Relaxed structures: Ge

In pure Ge, one Ge atom in 32 was replaced by Ag, Te or Pt. All runs used one cell of 32 atoms, in which the atoms and the lattice relaxed.

Ge (Fd-3m), relaxed in r2SCAN+rVV10:
{"group": "Fd-3m", "origin": 2, "cell": {"a": 5.655}, "sites": [["Ge", "8a", 0.125, 0.125, 0.125]]}

Ag substituting for Ge in Ge (Fd-3m), 1 in 32, relaxed in r2SCAN:
{"group": "I-43m", "cell": {"a": 11.379}, "sites": [["Ag", "2a", 0, 0, 0], ["Ge", "6b", 0, 0, 0.5], ["Ge", "8c", 0.1265, 0.1265, 0.1265], ["Ge", "24g", 0.001, 0.2503, 0.2503], ["Ge", "24g", 0.1241, 0.1241, 0.626]]}

Ag substituting for Ge in Ge (Fd-3m), 1 in 32, relaxed in PBEsol:
{"group": "I-43m", "cell": {"a": 11.374}, "sites": [["Ag", "2a", 0, 0, 0], ["Ge", "6b", 0, 0, 0.5], ["Ge", "8c", 0.1257, 0.1257, 0.1257], ["Ge", "24g", 0.0012, 0.2503, 0.2503], ["Ge", "24g", 0.1241, 0.1241, 0.6262]]}

Ag substituting for Ge in Ge (Fd-3m), 1 in 32, relaxed in HSE06:
{"group": "I-43m", "cell": {"a": 11.405}, "sites": [["Ag", "2a", 0, 0, 0], ["Ge", "6b", 0, 0, 0.5], ["Ge", "8c", 0.1269, 0.1269, 0.1269], ["Ge", "24g", 0.0008, 0.2504, 0.2504], ["Ge", "24g", 0.1241, 0.1241, 0.626]]}

Te substituting for Ge in Ge (Fd-3m), 1 in 32, relaxed in r2SCAN:
{"group": "I-43m", "cell": {"a": 11.474}, "sites": [["Ge", "6b", 0, 0, 0.5], ["Ge", "8c", 0.1389, 0.1389, 0.1389], ["Ge", "24g", 0.0017, 0.253, 0.747], ["Ge", "24g", 0.1239, 0.1239, 0.6244], ["Te", "2a", 0, 0, 0]]}

Te substituting for Ge in Ge (Fd-3m), 1 in 32, relaxed in PBEsol:
{"group": "I-43m", "cell": {"a": 11.468}, "sites": [["Ge", "6b", 0, 0, 0.5], ["Ge", "8c", 0.1385, 0.1385, 0.1385], ["Ge", "24g", 0.0023, 0.2529, 0.7471], ["Ge", "24g", 0.1242, 0.1242, 0.6242], ["Te", "2a", 0, 0, 0]]}

Pt substituting for Ge in Ge (Fd-3m), 1 in 32, relaxed in r2SCAN:
{"group": "I-43m", "cell": {"a": 11.352}, "sites": [["Ge", "6b", 0, 0, 0.5], ["Ge", "8c", 0.1223, 0.1223, 0.1223], ["Ge", "24g", 0.0001, 0.2494, 0.2494], ["Ge", "24g", 0.1249, 0.1249, 0.6257], ["Pt", "2a", 0, 0, 0]]}

Pt substituting for Ge in Ge (Fd-3m), 1 in 32, relaxed in PBEsol:
{"group": "I-43m", "cell": {"a": 11.35}, "sites": [["Ge", "6b", 0, 0, 0.5], ["Ge", "8c", 0.1219, 0.1219, 0.1219], ["Ge", "24g", 0.0003, 0.2494, 0.2494], ["Ge", "24g", 0.1249, 0.1249, 0.6258], ["Pt", "2a", 0, 0, 0]]}

Pt substituting for Ge in Ge (Fd-3m), 1 in 32, relaxed in r2SCAN+rVV10:
{"group": "I-43m", "cell": {"a": 11.309}, "sites": [["Ge", "6b", 0, 0, 0.5], ["Ge", "8c", 0.1224, 0.1224, 0.1224], ["Ge", "24g", 0.0002, 0.2495, 0.2495], ["Ge", "24g", 0.1249, 0.1249, 0.6257], ["Pt", "2a", 0, 0, 0]]}
